Relaxed structures: MgZnO2

Films of MgZnO2 with (11-20) faces were cut to different thicknesses. Each has the bulk's composition, and bare surfaces. Indices refer to the conventional cell of the ordered crystal (R3m). On the cubic axes of the simpler crystal in which Mg and Zn aren't told apart, (11-20) is of the type {110}. The in-plane lattice was held at the bulk's, and all atoms relaxed.

The (11-20) surface of MgZnO2 (R3m), 4.9 Å film, relaxed in r2SCAN (VASP):
12
Lattice="5.56 0.0036 0 -1.8787 5.2679 0 0 0 16.2344" pbc="T T F"
O 2.669 2.006 6.508
O -0.98 4.68 6.547
Mg 0.938 1.283 6.613
Zn 2.951 3.826 6.705
Zn 3.633 1.332 8.117
O -0.065 2.026 8.117
Mg -0.024 3.988 8.117
O 1.807 4.639 8.117
Zn 2.951 3.826 9.529
Mg 0.938 1.283 9.621
O 2.669 2.006 9.726
O -0.98 4.68 9.688

The (11-20) surface of MgZnO2 (R3m), 6.5 Å film, relaxed in r2SCAN (VASP):
16
Lattice="5.56 0.0036 0 -1.8787 5.2679 0 0 0 17.8516" pbc="T T F"
O 2.695 2.007 6.487
Mg 0.973 1.27 6.613
O -0.999 4.673 6.568
Zn 2.928 3.828 6.781
Zn 3.687 1.33 8.031
O -0.021 2.009 8.099
Mg -0.047 3.969 8.102
O 1.79 4.633 8.151
O 2.73 1.999 9.7
Mg 0.892 1.335 9.75
Zn 2.747 3.964 9.821
O -0.961 4.643 9.752
Zn 3.867 1.194 11.07
Mg 0.034 3.904 11.239
O -0.06 2.039 11.283
O 1.756 4.641 11.365

The (11-20) surface of MgZnO2 (R3m), 8.1 Å film, relaxed in r2SCAN (VASP):
20
Lattice="5.56 0.0036 0 -1.8787 5.2679 0 0 0 19.4688" pbc="T T F"
O 2.693 1.997 6.51
Mg 0.968 1.266 6.619
O -0.987 4.668 6.556
Zn 2.944 3.819 6.755
Zn 3.672 1.335 8.082
O -0.028 2.008 8.106
Mg -0.031 3.968 8.095
O 1.804 4.631 8.127
Mg 0.865 1.328 9.734
O 2.728 1.985 9.734
Zn 2.778 3.966 9.734
O -0.927 4.631 9.734
O 1.804 4.631 11.341
Zn 3.672 1.335 11.386
O -0.028 2.008 11.363
Mg -0.031 3.968 11.374
Zn 2.944 3.819 12.713
Mg 0.968 1.266 12.85
O -0.987 4.668 12.913
O 2.693 1.997 12.959

The (11-20) surface of MgZnO2 (R3m), 9.7 Å film, relaxed in r2SCAN (VASP):
24
Lattice="5.56 0.0036 0 -1.8787 5.2679 0 0 0 21.086" pbc="T T F"
O 2.7 1.999 6.501
Mg 0.977 1.264 6.614
O -0.985 4.667 6.565
Zn 2.944 3.82 6.773
Zn 3.684 1.328 8.061
O -0.02 2.004 8.101
Mg -0.032 3.963 8.102
O 1.803 4.627 8.145
Mg 0.88 1.324 9.73
O 2.737 1.985 9.714
O -0.939 4.627 9.739
Zn 2.76 3.968 9.779
Zn 3.699 1.334 11.307
O 0 1.993 11.347
Mg -0.059 3.958 11.357
O 1.798 4.619 11.372
O 2.743 1.993 12.941
Mg 0.907 1.33 12.984
Zn 2.744 3.962 13.025
O -0.959 4.638 12.985
Zn 3.884 1.186 14.313
O -0.046 2.033 14.521
Mg 0.037 3.898 14.472
O 1.76 4.633 14.585
